Relaxed structures from a DFT study of interstitial Mg in CaF2 (Fm-3m)

They can include metastable forms and reference structures, such as a clean host or a free molecule. Learned potentials proposed many of the starting structures, and made any amorphous part.

A periodic cell (Ca20F40Mg, charge +2), relaxed in r2SCAN:
61
Lattice="-2.7192 5.4383 8.1575 8.1575 5.4383 2.7192 -8.1575 5.4383 -2.7192" pbc="T T T"
F -6.772 6.778 -1.354
F -4.065 6.793 -1.355
Ca -2.72 2.717 -0.004
Ca -5.426 5.445 0.003
Ca -2.719 8.159 -0.003
F -4.072 4.082 1.342
F -1.372 6.793 1.349
F 1.333 6.777 1.348
F -1.369 9.521 1.349
F -1.362 4.092 1.366
F 1.383 4.095 1.362
F 4.088 4.084 1.365
F -4.086 6.783 1.354
F -4.08 9.53 1.356
F 1.336 9.534 1.352
F -6.914 6.916 1.482
Ca 0.012 2.716 2.51
Ca -2.714 5.432 2.702
Ca 2.729 5.428 2.726
Mg -8.157 8.156 2.716
Ca -5.232 8.157 2.727
Ca -0.035 8.157 2.686
Ca -2.71 10.886 2.705
F 1.366 6.803 4.046
F -9.419 9.411 3.967
F -6.934 9.391 3.952
F 1.368 9.515 4.046
F -4.085 6.779 4.099
F -1.391 6.797 4.068
F 4.086 6.793 4.066
F 6.797 6.783 4.077
F -4.091 9.536 4.102
F -1.392 9.51 4.068
F -4.071 12.219 4.052
F -1.227 3.955 4.2
F 1.257 3.969 4.187
F -1.243 12.344 4.182
Ca -0.001 5.653 5.437
Ca 2.75 8.156 5.4
Ca 0 10.66 5.435
Ca -2.925 13.597 5.425
Ca -2.75 8.157 5.47
Ca -5.442 10.871 5.45
F 1.247 12.342 6.689
F -1.238 12.359 6.666
F -4.086 6.793 6.804
F -1.366 6.806 6.825
F 1.392 6.796 6.804
F -6.794 9.532 6.784
F -4.085 9.52 6.809
F -1.367 9.517 6.826
F 1.391 9.508 6.802
F 4.09 9.536 6.768
F -4.068 12.222 6.799
Ca 0.036 8.157 8.185
Ca -2.732 10.882 8.15
Ca 2.71 10.885 8.165
Ca -0.013 13.594 8.362
F 4.079 9.531 9.514
F 1.36 12.22 9.511
Ca 5.428 10.866 10.864

A periodic cell (Ca20F40Mg), relaxed in r2SCAN:
61
Lattice="-2.7192 5.4383 8.1575 8.1575 5.4383 2.7192 -8.1575 5.4383 -2.7192" pbc="T T T"
F -6.785 6.73 -1.454
Ca -5.391 5.354 -0.084
Ca -2.719 2.654 -0.003
Ca -2.72 8.092 -0.002
Ca -0.047 5.354 0.077
F -6.607 6.734 1.158
F -4.048 4.051 1.328
F -3.999 6.709 1.34
F -4.135 9.42 1.34
F -1.388 9.489 1.326
F 1.365 9.46 1.271
F -1.376 3.982 1.413
F 1.354 4.021 1.441
F 4.107 4.05 1.388
F 1.348 6.731 1.447
F 4.097 6.707 1.435
F -1.334 6.772 1.372
Ca -0.006 2.547 2.642
Ca -2.681 5.417 2.719
Ca -5.364 7.987 2.713
Ca 0 8.231 2.686
Mg -8.159 8.749 2.715
Ca -2.8 10.791 2.669
Ca 2.716 5.417 2.755
F -1.557 12.169 3.887
F 6.779 6.706 3.997
F -1.375 6.937 4.032
F -9.463 9.685 3.969
F -6.903 9.682 4.025
F -1.257 4.243 4.13
F -3.988 6.731 4.09
F 4.063 6.771 4.102
F 1.404 6.94 4.059
F -4.161 9.461 4.072
F -1.382 9.559 4.075
F 1.36 9.562 4.051
F -4.169 12.169 4.063
F 1.303 4.252 4.183
Ca 0.002 5.928 5.436
Ca -2.748 8.232 5.436
Ca 2.749 8.231 5.434
Ca -5.475 10.853 5.433
Ca 0 11.021 5.435
Ca -2.793 13.424 5.439
F -6.781 9.42 6.741
F -4.061 6.77 6.77
F -1.404 6.938 6.81
F 1.377 6.937 6.841
F -4.108 9.487 6.825
F 4.162 9.462 6.8
F -1.359 9.561 6.82
F 1.383 9.558 6.793
F -4.158 12.146 6.813
F -6.822 12.209 6.779
F -1.551 12.172 6.991
F 1.555 12.167 6.983
Ca 0.001 8.23 8.185
Ca 2.799 10.792 8.202
Ca 0.006 13.426 8.228
F 4.133 9.419 9.53
Ca 5.441 10.854 10.835

A periodic cell (Ca20F40Mg, charge -2), relaxed in r2SCAN:
61
Lattice="-2.7192 5.4383 8.1575 8.1575 5.4383 2.7192 -8.1575 5.4383 -2.7192" pbc="T T T"
F -6.78 6.755 -1.365
F -4.062 4.021 -1.291
F -4.097 6.784 -1.324
Ca -2.721 2.673 0.001
Ca -5.385 5.366 -0.036
Ca -0.057 5.37 0.031
Ca -2.72 8.111 -0.004
F -1.376 4.021 1.292
F 1.321 4.081 1.323
F -6.681 6.584 1.259
F -1.347 6.786 1.32
F -4.003 9.462 1.341
F -1.338 9.498 1.312
F -4.035 4.061 1.38
F 4.059 4.058 1.402
F -4.029 6.738 1.36
F 4.078 6.736 1.408
F 1.339 6.756 1.359
F 1.396 9.519 1.374
Ca 0.033 8.242 2.614
Ca -2.694 5.416 2.718
Ca 2.718 5.419 2.743
Ca -5.505 8.006 2.715
Mg -8.16 9.334 2.712
Ca -2.754 10.81 2.664
Ca -0.004 2.565 2.778
F -1.606 3.838 3.828
F 1.637 3.812 3.808
F -1.502 6.974 3.898
F 1.541 6.978 3.932
F 6.799 6.736 4.025
F -4.054 9.518 4.041
F -1.357 9.509 4.023
F -1.462 12.032 3.958
F -4.076 6.756 4.097
F 4.117 6.786 4.093
F 1.409 9.507 4.079
F -4.085 12.194 4.058
F -6.558 9.278 4.338
Ca 0.005 6.712 5.431
Ca -2.816 8.24 5.407
Ca -5.464 10.858 5.437
Ca -0.003 11 5.437
Ca -2.665 13.441 5.439
Ca 2.821 8.241 5.468
F -4.116 6.786 6.781
F -4.125 9.496 6.776
F -1.411 9.51 6.791
F 1.357 9.509 6.846
F 4.052 9.519 6.836
F -4.133 12.175 6.795
F -1.535 6.965 6.933
F -1.485 12.036 6.896
F 1.459 12.028 6.92
F 1.499 6.972 6.975
F -1.595 14.739 7.016
Ca 0.001 13.443 8.095
Ca 2.755 10.805 8.212
Ca -0.031 8.237 8.251
F 4.018 9.458 9.534
Ca 5.438 10.857 10.85

A periodic cell (Ca20F40Mg, charge -1, atomic moments summing to 0.4 μB), relaxed in r2SCAN:
61
Lattice="-2.7192 5.4383 8.1575 8.1575 5.4383 2.7192 -8.1575 5.4383 -2.7192" pbc="T T T"
F -6.78 6.724 -1.416
F -4.088 6.762 -1.359
Ca -5.39 5.367 -0.09
Ca -2.72 2.647 -0.003
Ca -2.719 8.085 -0.004
Ca -0.013 10.832 0.001
Ca -0.048 5.368 0.084
F -6.606 6.736 1.181
F -4.063 4.035 1.322
F -4.015 6.716 1.344
F -4.127 9.418 1.337
F 1.361 9.446 1.294
F -1.394 9.474 1.339
F -1.379 3.98 1.404
F 1.358 4.006 1.419
F 4.113 4.034 1.374
F 1.341 6.724 1.411
F 4.092 6.713 1.419
F -1.35 6.764 1.352
Ca 0.009 2.562 2.672
Ca -2.724 5.394 2.703
Ca 2.732 5.393 2.712
Ca -5.393 8.001 2.728
Mg -8.157 8.901 2.716
Ca -2.806 10.805 2.668
Ca -0.002 8.224 2.764
F -1.475 6.87 3.934
F -1.534 12.172 3.886
F 6.784 6.715 4.013
F 1.501 6.871 3.958
F -1.417 9.606 4.041
F 1.393 9.607 4.019
F -9.496 9.661 4.009
F -1.295 4.22 4.095
F 1.338 4.225 4.144
F -4.024 6.724 4.096
F 4.082 6.764 4.086
F -4.14 9.446 4.075
F -6.863 9.656 4.057
F -4.133 12.162 4.057
Ca 0.001 6.128 5.436
Ca -2.669 8.223 5.438
Ca 2.669 8.224 5.433
Ca -5.433 10.831 5.449
Ca 0.001 11.027 5.435
Ca -2.764 13.44 5.424
F -6.777 9.417 6.748
F -4.082 6.764 6.786
F 4.14 9.446 6.796
F -4.095 9.472 6.83
F 1.417 9.606 6.829
F -4.141 12.153 6.808
F -1.502 6.87 6.912
F 1.477 6.869 6.938
F -1.392 9.607 6.853
F -1.551 12.174 6.969
F 1.535 12.172 6.986
Ca 0.002 8.223 8.105
Ca 2.807 10.806 8.203
Ca -0.009 13.439 8.2
F 4.126 9.418 9.533

A periodic cell (Ca20F40Mg, charge +1, atomic moments summing to 0.5 μB), relaxed in r2SCAN:
61
Lattice="-2.7192 5.4383 8.1575 8.1575 5.4383 2.7192 -8.1575 5.4383 -2.7192" pbc="T T T"
F -6.782 6.739 -1.435
Ca -2.719 2.679 -0.003
Ca -5.41 5.4 -0.043
Ca -0.028 5.4 0.037
Ca -2.719 8.117 -0.003
F -6.69 6.806 1.247
F -4.055 4.064 1.335
F -4.016 6.731 1.347
F -1.381 9.503 1.333
F 1.354 9.483 1.296
F -1.36 4.02 1.391
F 1.365 4.045 1.416
F 4.1 4.064 1.381
F 1.343 6.739 1.43
F 4.09 6.73 1.419
F -1.341 6.782 1.364
F -4.114 9.457 1.355
Ca 0.003 2.591 2.559
Ca -2.681 5.41 2.711
Ca -5.283 8.028 2.721
Ca -0.016 8.215 2.689
Mg -8.158 8.65 2.716
Ca -2.759 10.838 2.688
Ca 2.724 5.41 2.755
F 6.787 6.731 4.013
F -1.379 6.882 4.04
F -9.443 9.548 3.959
F -6.913 9.544 4.003
F -1.467 12.242 3.968
F -1.246 4.107 4.149
F -4.006 6.739 4.093
F 4.071 6.781 4.095
F 1.394 6.883 4.057
F -4.138 9.483 4.081
F -1.381 9.554 4.08
F 1.356 9.555 4.053
F -4.151 12.177 4.059
F 1.284 4.112 4.193
Ca 0 5.869 5.436
Ca 2.746 8.214 5.419
Ca -5.476 10.847 5.441
Ca 0 10.92 5.435
Ca -2.875 13.467 5.431
Ca -2.745 8.214 5.452
F -4.07 6.781 6.777
F -1.394 6.882 6.814
F 1.379 6.88 6.831
F -6.796 9.457 6.761
F -4.102 9.502 6.816
F 4.139 9.483 6.789
F -1.355 9.554 6.819
F 1.382 9.552 6.79
F -6.816 12.217 6.787
F -4.141 12.169 6.805
F -1.468 12.242 6.904
F 1.468 12.24 6.904
Ca 0.017 8.213 8.182
Ca 2.759 10.837 8.183
Ca -0.003 13.467 8.31
F 4.114 9.457 9.515
Ca 5.433 10.849 10.836

A periodic cell (Ca20F40Mg, charge +2), relaxed in r2SCAN:
61
Lattice="-2.7192 5.4383 8.1575 8.1575 5.4383 2.7192 -8.1575 5.4383 -2.7192" pbc="T T T"
F -6.82 6.865 -1.365
F -4.274 3.876 -1.158
Ca -2.484 2.702 0.013
Ca -5.458 5.628 -0.022
Ca -2.693 8.146 -0.036
F -4.121 3.966 1.313
F 1.329 4.13 1.343
F -1.322 6.775 1.321
F -1.386 9.531 1.333
F 1.374 9.538 1.348
F -1.344 4.089 1.371
F -6.815 6.743 1.401
F -4.055 6.794 1.353
F -4.051 9.504 1.376
F 4.048 6.834 1.48
F 1.576 7.026 1.562
Ca 2.73 5.199 2.729
Ca -2.724 5.427 2.719
Ca -0.177 8.181 2.68
Ca -2.71 10.876 2.731
Ca -0.024 2.718 2.757
Ca -5.403 8.139 2.754
Mg 2.796 8.094 2.781
F 1.574 9.297 3.852
F 1.477 6.82 4.031
F 3.967 6.914 3.967
F -9.506 9.541 4.034
F 1.36 4.023 4.113
F -1.362 4.097 4.068
F -4.069 6.786 4.081
F -1.344 6.803 4.054
F 6.801 6.77 4.113
F -6.758 9.548 4.107
F -4.043 9.515 4.078
F -1.301 9.55 4.084
F -4.06 12.223 4.063
F -1.37 12.248 4.111
Ca 0.009 5.458 5.412
Ca -2.701 8.15 5.417
Ca -5.404 10.886 5.417
Ca -2.716 13.618 5.44
Ca -0.041 10.907 5.473
Ca 2.719 8.163 5.663
F -4.048 6.795 6.783
F -1.349 6.799 6.777
F 1.347 6.796 6.809
F -4.115 9.53 6.775
F -1.39 9.523 6.789
F 4.078 9.538 6.818
F 1.326 9.556 6.76
F -6.785 12.192 6.762
F -4.071 12.238 6.77
F 1.366 12.242 6.826
F -1.377 12.237 6.853
Ca -0.007 13.639 7.974
Ca -2.701 5.437 8.138
Ca -0.034 8.162 8.123
Ca -2.741 10.867 8.123
Ca 2.726 10.894 8.18
F 1.364 9.475 9.478
F 4.084 9.526 9.517

A periodic cell (Ca20F40Mg), relaxed in r2SCAN:
61
Lattice="-2.7192 5.4383 8.1575 8.1575 5.4383 2.7192 -8.1575 5.4383 -2.7192" pbc="T T T"
Ca -8.137 5.463 -2.696
F -4.293 6.939 -1.408
F -4.256 4.016 -1.326
F -6.86 6.834 -1.339
F -2.59 5.635 -0.167
Ca -2.761 2.83 -0.021
Ca -5.41 5.5 0.03
Ca -0.222 5.469 0.041
Ca -2.746 8.02 -0.042
F 1.298 4.117 1.319
F 1.314 6.829 1.307
F -4.115 9.51 1.262
F -1.347 9.52 1.329
F -1.37 4.021 1.434
F -4.147 4.081 1.413
F -6.815 6.874 1.374
F -4.175 6.885 1.442
F 1.332 9.563 1.384
F -1.319 6.935 1.482
Ca -2.756 10.907 2.343
Ca -2.731 5.489 2.616
Ca 2.669 5.467 2.627
Ca 0 2.752 2.732
Ca 0.026 8.225 2.735
Ca -5.428 8.253 2.747
F -3.885 12.291 3.793
F 4.021 6.837 3.914
F 6.794 6.86 4.025
F 1.374 4.135 4.077
F -1.311 4.175 4.061
F 1.371 6.849 4.064
F -4.051 6.862 4.066
F -1.314 6.861 4.099
F -6.786 9.548 4.104
F -9.479 9.634 4.102
F 1.33 9.573 4.092
F -4.005 9.726 4.073
F -1.504 9.709 4.149
F -1.415 12.204 4.108
Mg -2.832 11.061 5.132
Ca 0.058 5.496 5.441
Ca 2.726 8.172 5.438
Ca -2.712 8.018 5.451
Ca 0.16 10.953 5.479
Ca -2.677 13.858 5.451
Ca -5.665 10.886 5.675
F -4.106 9.299 6.643
F -1.443 9.653 6.713
F -1.195 12.357 6.687
F -4.06 6.712 6.805
F -1.325 6.848 6.815
F 1.404 6.838 6.815
F 1.357 9.537 6.794
F 4.077 9.603 6.795
F 1.459 12.279 6.807
Ca -0.07 8.261 8.13
Ca 2.724 10.892 8.18
Ca -0.024 13.607 8.154
F 1.343 9.556 9.486
F 1.358 12.256 9.463
F 4.056 9.491 9.564

A periodic cell (Ca20F40Mg, charge -1, atomic moments summing to 0.3 μB), relaxed in r2SCAN:
61
Lattice="-2.7192 5.4383 8.1575 8.1575 5.4383 2.7192 -8.1575 5.4383 -2.7192" pbc="T T T"
F -6.449 6.758 -1.474
Ca -2.588 2.8 -0.104
Ca -2.776 8.173 -0.111
Ca -5.419 5.401 -0.044
Ca 0.039 0.201 0.077
Ca -0.013 5.332 0.092
F -0.279 2.569 0.26
F -1.438 9.49 1.122
F 1.487 4.126 1.345
F -4.079 6.774 1.263
F -1.343 6.915 1.311
F -4.126 9.427 1.258
F -6.672 6.823 1.366
F 1.332 6.831 1.379
F 4.084 6.832 1.431
F 1.417 9.493 1.364
F -0.383 11.274 2.368
Ca 0.233 2.569 2.505
Ca -0.049 8.325 2.649
Ca -2.662 10.811 2.573
Ca 2.668 5.474 2.711
Ca -2.701 5.822 2.734
Ca -5.482 8.248 2.681
F 3.821 9.186 3.767
F 1.229 4.092 4.036
F 1.18 6.843 3.997
F -6.819 9.569 4.015
F -4.113 9.683 3.987
F -4.138 6.995 4.068
F -1.38 7.008 4.074
F -1.471 9.617 4.116
F 1.246 9.589 4.069
F -3.884 12.63 4.148
F -9.463 9.6 4.264
F -1.253 12.749 4.321
F -1.897 4.368 4.443
F 3.733 6.508 4.374
Ca 2.508 8.177 5.309
Ca -0.037 10.998 5.341
Ca -0.066 5.465 5.395
Ca -5.413 10.97 5.351
Ca -2.74 8.231 5.518
Mg 5.534 8.433 5.767
Ca -2.635 13.61 5.899
F 3.935 9.705 6.347
F -4.14 6.719 6.664
F -1.318 6.83 6.7
F 1.376 6.817 6.723
F -6.722 9.612 6.668
F -4.093 9.645 6.689
F -1.336 9.604 6.745
F 1.312 9.58 6.728
F -6.697 12.308 6.67
F 1.342 12.302 6.778
F -4.056 12.2 6.86
F -1.299 12.201 6.955
Ca -0.002 8.223 8.058
Ca 2.689 10.912 8.055
Ca 0.062 13.621 8.23
F 1.359 9.586 9.432
F 4.006 9.553 9.387

A periodic cell (Ca20F40Mg, charge -1, atomic moments summing to 0.3 μB), relaxed in r2SCAN:
61
Lattice="-2.7192 5.4383 8.1575 8.1575 5.4383 2.7192 -8.1575 5.4383 -2.7192" pbc="T T T"
F -6.779 6.811 -1.5
Ca -2.702 2.76 -0.092
Ca -5.388 5.596 -0.08
Ca -2.685 8.186 -0.076
F -5.83 8.627 0.325
F 1.296 4.226 1.015
F -1.446 6.615 1.133
F -4.066 4.089 1.225
F -4.093 6.857 1.341
F -3.757 9.565 1.34
F -1.238 9.553 1.262
F 1.439 9.636 1.288
F -1.269 4.174 1.418
F -6.877 6.784 1.404
Mg -0.214 5.689 2.493
Ca 0.139 2.674 2.642
Ca -5.418 8.352 2.561
Ca 2.851 5.345 2.733
Ca -3.049 5.417 2.664
Ca -2.725 11.017 2.655
Ca 0.09 8.526 2.766
F -1.523 6.843 3.625
F -1.501 4.269 4.022
F -4.158 6.851 4.026
F 4.154 6.929 3.966
F 6.843 6.861 3.98
F -9.504 9.546 4.023
F -4.029 9.539 4.034
F -1.391 9.707 3.998
F 1.538 9.715 4.007
F -4.045 12.293 4.021
F -1.349 12.38 4
F -6.841 9.463 4.069
F 0.41 7.718 4.881
F 2.333 5.486 4.983
Ca -2.656 8.151 5.278
Ca -5.414 10.865 5.331
Ca -2.71 13.689 5.34
Ca 2.604 8.03 5.381
Ca 0.046 10.9 5.41
Ca 0.103 5.554 5.521
F -1.368 9.525 6.611
F -4.057 12.296 6.63
F -4.083 6.841 6.701
F -1.415 6.826 6.706
F -4.071 9.507 6.704
F 3.942 9.493 6.726
F -6.762 9.561 6.729
F -1.328 12.296 6.7
F 1.341 9.573 6.765
F -6.717 12.264 6.794
F 1.351 12.284 6.762
F 1.373 6.83 7.007
Ca -2.708 10.914 7.807
Ca -2.711 5.478 8.049
Ca 0.004 8.23 8.122
Ca 2.681 10.936 8.093
Ca -0.005 13.617 8.142
F 1.442 9.542 9.415
F 4.104 9.574 9.426
F 1.342 12.262 9.461

A periodic cell (Ca20F40Mg, charge -2), relaxed in r2SCAN:
61
Lattice="-2.7192 5.4383 8.1575 8.1575 5.4383 2.7192 -8.1575 5.4383 -2.7192" pbc="T T T"
F -7.024 6.623 -1.395
F -4.478 7.62 -1.1
F -2.364 6.087 -0.725
Ca -5.464 5.491 -0.081
Ca -2.736 2.686 -0.012
Ca -0.207 5.559 -0.018
Ca -2.659 8.016 0.382
F -4.103 4.076 1.03
F -1.359 4.041 1.287
F -6.828 6.801 1.283
F -4.117 9.507 1.326
F 1.275 9.459 1.339
F 1.27 4.092 1.382
F -4.123 6.706 1.423
F 1.305 6.745 1.403
F -1.419 9.536 1.546
F -1.373 6.673 1.668
Ca -5.481 8.118 2.612
Ca -0.104 2.666 2.68
Ca 2.697 5.395 2.682
Ca -2.729 10.988 2.729
Ca -0.006 8.133 2.772
Ca -2.847 5.237 2.885
F 1.4 4.081 4.018
F 4.032 6.702 3.991
F 6.743 6.735 4.005
F -4.075 7.059 4.025
F -6.754 9.42 3.967
F 1.329 9.52 3.998
F -4.037 9.607 3.974
F -1.122 4.102 4.08
F -9.374 9.503 4.063
F -1.349 9.491 4.135
F -1.277 12.12 4.103
F -1.318 6.79 4.164
F 1.398 6.791 4.179
Ca 2.859 8.274 5.254
Ca -2.733 8.129 5.382
Ca -5.45 10.594 5.406
Ca -2.551 13.592 5.361
Ca 0.02 5.441 5.489
Ca 0.072 10.777 5.484
F 5.071 8.321 5.813
F 3.015 10.405 5.882
F -1.598 6.682 6.735
F -4.105 9.341 6.716
F -6.951 9.496 6.665
F 1.246 12.317 6.728
F -4.181 6.786 6.816
F -1.559 9.552 6.777
F -1.377 12.109 6.761
F 0.935 6.454 7.437
F -3.287 13.633 7.605
Ca -2.942 16.012 7.945
F 4.806 10.238 8.024
Ca 2.712 11.122 7.986
Ca -0.577 8.07 8.105
Ca -0.13 13.543 8.145
Mg 2.248 8.15 8.278
F 1.269 12.217 9.473
F 2.695 9.676 9.743

A periodic cell (Ca20F40Mg, charge -2), relaxed in r2SCAN:
61
Lattice="-2.7192 5.4383 8.1575 8.1575 5.4383 2.7192 -8.1575 5.4383 -2.7192" pbc="T T T"
Ca -8.05 5.444 -2.682
F -6.504 6.659 -1.449
Ca -2.721 2.742 -0.27
Ca -2.673 8.027 -0.071
Ca -5.11 5.161 -0.006
Ca -0.007 5.324 0.133
F -2.773 4.873 0.468
F -4.032 9.312 1.226
F 1.607 4.032 1.251
F -6.637 6.631 1.336
F 1.434 6.723 1.35
F -1.236 9.457 1.333
F -4.093 6.806 1.371
F -1.226 6.902 1.362
F 1.473 9.498 1.382
F -0.801 4.329 2.261
Ca 0.574 2.586 2.617
Ca -2.728 10.486 2.624
Ca -2.634 5.623 2.67
Ca -5.442 8.08 2.721
Ca 0.153 8.176 2.701
Ca 2.793 5.505 2.782
F 3.244 8.215 3.081
F -6.827 9.411 3.912
F 1.459 4.051 4.041
F 1.199 6.692 4.032
F -1.318 6.984 4.009
F -4.098 6.707 4.088
F -4.087 9.334 4.071
F -1.294 9.583 4.085
F 1.338 9.562 4.115
F -9.432 9.435 4.26
F -0.923 13.233 4.33
F -3.082 11.797 4.402
F -2.235 4.73 4.756
F 3.553 6.127 4.885
Ca -5.218 11.01 5.314
Ca -0.085 5.314 5.374
Ca -2.643 8.095 5.443
Ca 2.59 8.087 5.38
Ca -0.021 10.941 5.427
Mg 5.828 8.047 5.551
Ca -2.751 13.608 5.74
F -6.622 9.507 6.42
F 1.323 6.62 6.699
F -3.906 9.467 6.74
F 1.327 9.574 6.705
F -3.995 6.743 6.778
F -1.299 6.762 6.779
F -1.291 9.453 6.788
F -6.688 12.143 6.755
F 1.4 12.17 6.79
F -3.968 12.118 6.945
F -1.33 12.142 6.881
F 3.158 8.136 7.734
Ca 0.211 8.092 8.07
Ca 2.836 10.654 8.109
Ca 0.091 13.507 8.18
F 1.5 12.048 9.434
F 1.437 9.454 9.515
F 4.128 9.566 9.689

A periodic cell (Ca20F40Mg, charge +2), relaxed in r2SCAN:
61
Lattice="-2.7192 5.4383 8.1575 8.1575 5.4383 2.7192 -8.1575 5.4383 -2.7192" pbc="T T T"
Ca -8.154 5.463 -2.686
F -4.143 6.843 -1.358
F -4.074 4.101 -1.341
F -6.837 6.835 -1.347
Ca -2.778 2.742 0.018
Ca -5.473 5.48 0.007
Ca -2.764 8.174 -0.013
Ca -0.056 5.471 0.195
F -1.427 4.083 1.338
F 1.336 6.846 1.323
F -4.136 4.104 1.359
F 1.314 4.1 1.366
F 4.033 4.103 1.363
F -6.822 6.839 1.37
F -4.114 6.832 1.361
F -1.414 6.837 1.376
F 4.037 6.828 1.391
F -4.116 9.532 1.351
F -1.359 9.516 1.374
F 1.352 9.547 1.375
Ca -2.738 10.893 2.504
Ca -0.031 2.733 2.735
Ca -2.787 5.461 2.695
Ca 2.677 5.455 2.718
Ca -5.455 8.198 2.718
Ca -0.016 8.181 2.718
F -1.393 4.114 4.057
F 1.332 4.095 4.079
F -4.146 6.8 4.08
F -1.379 6.825 4.054
F 1.33 6.823 4.057
F 4.032 6.838 4.112
F 6.78 6.836 4.074
F -9.514 9.506 4.098
F -6.816 9.539 4.072
F 1.306 9.528 4.072
F -4.004 9.614 4.147
F -1.462 12.168 4.144
F -1.521 9.676 4.224
F -3.943 12.097 4.25
Ca 0 5.455 5.409
Ca -2.743 7.957 5.442
Ca 2.676 8.188 5.42
Ca -5.671 10.931 5.442
Mg -2.737 10.874 5.402
Ca 0.175 10.905 5.452
Ca -2.765 13.827 5.451
F -3.941 9.733 6.619
F -1.593 12.068 6.615
F -1.461 9.585 6.718
F -4.085 12.237 6.748
F -1.36 6.782 6.806
F -4.126 6.857 6.835
F 1.345 6.854 6.767
F 1.331 9.535 6.821
F 4.012 9.523 6.791
F 1.295 12.293 6.838
Ca -0.056 8.2 8.164
Ca 2.654 10.907 8.198
Ca -0.013 13.639 8.195
F 4.041 9.588 9.548

A periodic cell (Ca20F40Mg), relaxed in r2SCAN:
61
Lattice="-2.7192 5.4383 8.1575 8.1575 5.4383 2.7192 -8.1575 5.4383 -2.7192" pbc="T T T"
F -4.122 4.009 -1.318
F -6.802 6.75 -1.324
Ca -2.699 2.637 0.019
Ca -0.027 5.43 0.03
Ca -0.016 10.865 0.022
Ca -5.462 5.431 0.079
Ca -2.751 8.209 0.244
F -3.979 4.056 1.252
F -4.074 6.811 1.324
F -6.861 6.853 1.307
F -1.376 4.064 1.384
F 1.285 4.111 1.392
F 4.089 6.716 1.403
F -1.375 6.775 1.372
F 1.331 6.774 1.422
F -1.358 9.543 1.407
F 1.324 9.505 1.358
F -4.08 9.535 1.552
F 3.928 3.896 1.666
Ca -0.003 2.73 2.723
Ca -2.781 5.415 2.736
Ca -5.475 8.045 2.736
Ca -0.036 8.116 2.741
Ca 2.714 5.439 2.811
Ca -2.727 10.897 2.818
F 1.266 9.461 3.947
F -1.256 4.077 4.101
F 1.395 4.071 4.115
F -1.339 6.757 4.095
F 1.37 6.819 4.144
F 6.804 6.777 4.11
F -3.965 6.909 4.096
F -6.835 9.412 4.091
F -9.534 9.53 4.13
F -4.058 9.513 4.145
F -1.355 9.51 4.116
F -1.343 12.204 4.115
F 4.1 6.802 4.168
F -4.187 12.316 4.25
Ca 2.729 8.357 5.322
Ca 0.043 5.434 5.47
Ca -2.654 8.153 5.466
Ca -5.483 10.597 5.463
Ca 0.161 10.835 5.471
Ca -2.489 13.581 5.468
F 2.588 10.718 5.608
F -6.677 12.246 6.731
F -4.181 12.306 6.745
F -4.053 6.747 6.797
F -1.358 6.78 6.822
F -1.344 9.544 6.815
F 1.405 6.61 6.91
F 4.325 9.423 6.907
F -4.062 9.473 6.854
F -1.39 12.197 6.864
F 1.231 12.323 6.897
Ca 2.742 10.984 7.969
Mg 2.704 8.024 8.207
Ca -0.159 8.178 8.223
Ca -0.058 13.564 8.248
F 3.913 9.387 9.46

A periodic cell (Ca20F40Mg, charge -1, atomic moments summing to 0.2 μB), relaxed in r2SCAN:
61
Lattice="-2.7192 5.4383 8.1575 8.1575 5.4383 2.7192 -8.1575 5.4383 -2.7192" pbc="T T T"
F -7.017 6.624 -1.416
F -4.518 7.532 -1.052
Ca -5.495 5.459 -0.059
Ca -2.743 2.671 0.004
Ca -0.17 5.503 -0.008
Ca -2.676 8.08 0.457
F -4.1 4.078 1.049
F -1.369 4.048 1.296
F 1.323 4.08 1.345
F -6.847 6.779 1.273
F -4.098 6.677 1.423
F 1.304 6.725 1.398
F 1.293 9.44 1.358
F -4.134 9.514 1.399
F -1.369 6.665 1.579
F -1.393 9.563 1.559
Ca -5.502 8.061 2.603
Ca -0.088 2.679 2.666
Ca 2.712 5.39 2.706
Ca -2.715 10.994 2.729
Ca -0.009 8.111 2.773
Ca -2.867 5.234 2.897
F 1.399 4.055 4.003
F 4.033 6.704 4.01
F 6.752 6.75 4.014
F -6.763 9.353 3.954
F 1.303 9.491 4.035
F -3.995 9.606 3.993
F -1.123 4.102 4.063
F -1.345 6.779 4.124
F -4.116 7.068 4.054
F -9.35 9.514 4.078
F -1.356 9.489 4.131
F -1.292 12.144 4.108
F 1.395 6.783 4.193
F -3.343 4.839 5.285
Ca 2.853 8.269 5.27
Ca -5.459 10.501 5.347
Ca -2.729 8.126 5.389
Ca 0.027 10.813 5.429
Ca -2.515 13.655 5.361
Ca 0.021 5.424 5.465
F 5.039 8.313 5.848
F 2.954 10.404 5.892
F -1.552 6.705 6.716
F -6.914 9.496 6.687
F -4.175 6.793 6.824
F -4.081 9.41 6.766
F -1.46 9.535 6.773
F -1.458 12.133 6.774
F 1.198 12.243 6.757
F -4.954 11.877 7.064
F 0.98 6.41 7.423
F -3.422 13.869 7.482
Ca 2.721 11.089 8.008
Ca -2.869 16.081 7.994
Ca -0.493 8.031 8.105
Ca -0.125 13.533 8.158
Mg 2.387 7.972 8.489
F 1.268 12.205 9.476
F 2.387 9.637 9.729
